Cubic Ir4Ga3Si from first principles

Ir4Ga3Si was built from IrGa (Pm-3m) by replacing 25% of the Ga by Al in an ordered pattern, then replacing Al by Si.

How was it computed?
Structure relaxed by PBEsol in the program Quantum ESPRESSO. Relaxed separately: the machine-learned potential PET-MAD-S 1.6, LAK (VASP) and PBE (VASP).

Computing times, on virtual CPUs of a shared server
Method | k-points | One run
PBEsol (Quantum ESPRESSO) | 8×8×8 | 2.2 min on 2 CPUs
PBE (VASP) | 8×8×8 | not given
LAK (VASP) | 8×8×8 | not given
PET-MAD-S 1.6 | n/a | under 1 s on 1 CPU
One run is the wall time to compute the 8-atom cell from scratch, at fixed geometry with those k-points, plus any analysis of its bands, orbitals and charges, which differs between methods.

A machine-learned potential finds that this structure, once disturbed, distorts and gains at least 47 meV per atom. The density of states is a broadened average over interpolated bands, and can be 20% or more from the value at the Fermi level itself.

Where are the atoms?
The crystal is cubic (Im-3m). Its primitive cell in POSCAR format:
Ir4Ga3Si
1.0
3.0074 3.0074 -3.0074
3.0074 -3.0074 3.0074
3.0074 -3.0074 -3.0074
Si Ga Ir
1 3 4
Direct
0 0 0
0 0.5 0.5
0.5 0 0.5
0.5 0.5 0
0.5 0.5 0.5
0.5 0 0
0 0.5 0
0 0 0.5

What does the calculation predict?
Property | Method and value
Formation energy (eV/atom) | PBEsol gives −0.383, PET-MAD-S 1.6 gives −0.413, LAK gives −0.369, PBE gives −0.335
Volume per atom (Å³) | PBEsol gives 13.60, PET-MAD-S 1.6 gives 13.64, LAK gives 14.00, PBE gives 14.12
Bulk modulus (GPa) | PET-MAD-S 1.6 gives 204
Density of states at E_F (states/eV per atom) | PBEsol gives 0.70, LAK gives 0.72, PBE gives 0.72

It has no band gap in PBEsol, and the states at the Fermi level are mainly Ir d.

What is known of its stability?
At 0 K, PET-MAD-S 1.6 finds it unstable, with imaginary vibration at the zone centre (down to 40i cm⁻¹).